Crystal record: BVC2 (R3m)

The starting structure is that of SiC (F-43m), with Si replaced by equal parts of B and V in one ordered arrangement.

How was it computed?
Our DFT code relaxed the cell in PBE, with our DFT code's soft PAW datasets, plane waves to 420 eV, Gaussian smearing of 0.1 eV. A copy was also relaxed with the machine-learned potential MACE-MPA-0.

Computing times, on virtual CPUs of a shared Intel Xeon (Granite Rapids) server
Method | k-points | One run
PBE (our DFT code) | 15×15×15 | 80 s on 1 CPU
r2SCAN (VASP) | 15×15×15 | not given
MACE-MPA-0 | n/a | under 1 s on 1 CPU
One run is the wall time to compute the 4-atom cell from scratch, at fixed geometry with those k-points, plus any analysis of its bands, orbitals and charges, which differs between methods.

A machine-learned potential finds that this structure, once disturbed, distorts and gains at least 327 meV per atom. The density of states is a broadened average over interpolated bands, and can be 20% or more from the value at the Fermi level itself. The formation energy's elemental references include diamond-cubic C.

What does the calculation predict?
Property | PBE | MACE-MPA-0
Formation energy (eV/atom) | 0.378 | 0.347
Volume per atom (Å³) | 8.98 | 8.93
Density of states at E_F (states/eV per atom) | 0.10 | n/a
Highest phonon at Γ (cm⁻¹) | 774 | 623

It has no band gap in PBE, and the states at the Fermi level are mainly V d and C p.

What is known of its stability?
At 0 K, PBE finds no imaginary vibration at the zone centre, though MACE-MPA-0 finds it unstable against strain. In PBE it is unstable against its elements.

Where are the atoms?
The crystal is trigonal (R3m). Its primitive cell in JSON:
{"lattice_angstrom": [[1.4639, 2.5355, 0.0], [-1.4639, 2.5355, 0.0], [0.0, -1.6903, 4.8384]], "species": ["B", "C", "C", "V"], "fractional": [[0.3696, 0.3696, 0.1089], [0.0117, 0.0117, 0.035], [0.4857, 0.4857, 0.4571], [0.883, 0.883, 0.6489]]}